Computed properties of W2Mo2Te5SSe2 (Cm)

This crystal was built from WMoS3Se (P3m1; itself made from MoS2 by substitution) by replacing 83.3% of the S by Te in an ordered pattern.

How was it computed?
r2SCAN+rVV10: meta-GGA DFT (our DFT code), gave the structure
HSE03: hybrid DFT (our DFT code), at the r2SCAN+rVV10 geometry
rVV10: plane-wave DFT (our DFT code), relaxed for itself

Computing times, on virtual CPUs of a shared Intel Xeon (Granite Rapids) server
Method | k-points | One run
r2SCAN+rVV10 (our DFT code) | 7×5×7 | 2.7 min on 8 CPUs
r2SCAN+rVV10 (VASP) | 7×5×7 | not given
rVV10 (our DFT code) | 7×5×7 | 3.3 min on 4 CPUs
SCAN (VASP) | 7×5×7 | not given
HSE03 (our DFT code) | 4×3×4 | 4.4 min on 6 CPUs
One run is the wall time to compute the 12-atom cell from scratch, at fixed geometry with those k-points, plus any analysis of its bands, orbitals and charges, which differs between methods.

The HSE03 k-mesh misses a band edge, which was reached by a step of 0.24 eV along the r2SCAN+rVV10 bands. Spin-orbit coupling is left out of the properties listed below, though the crystal holds Te and W. The formation energy's elemental references include the S8 molecule.

Where are the atoms?
The crystal is monoclinic (Cm). Its primitive cell in POSCAR format:
W2Mo2Te5SSe2
1.0
0 -3.4318 0
-5.9366 0 -0.0028
2.9456 1.7159 -13.8243
Te S Se Mo W
5 1 2 2 2
Direct
0.3084 0.9754 0.6168
0.687 0.0199 0.3739
0.1872 0.5173 0.3745
0.4393 0.105 0.8786
0.9434 0.6123 0.8869
0.8215 0.4908 0.643
0.5624 0.8949 0.1248
0.0621 0.3951 0.1243
0.1203 0.7854 0.2406
0.6199 0.2861 0.2399
0.8741 0.2206 0.7482
0.3743 0.6971 0.7486

What does the calculation predict?
Property | r2SCAN+rVV10 | HSE03 | rVV10
Band gap (eV) | 0.81 | 1.01 | 0.64
Formation energy (eV/atom) | −0.392 | n/a | −0.269
Volume per atom (Å³) | 23.47 | n/a | 24.26
Harmonic-mean hole mass (m_e) | 1.32 | n/a | 1.38

In r2SCAN+rVV10 the gap is indirect; the valence edge is mainly W d and Mo d; the conduction edge is mainly Mo d and W d.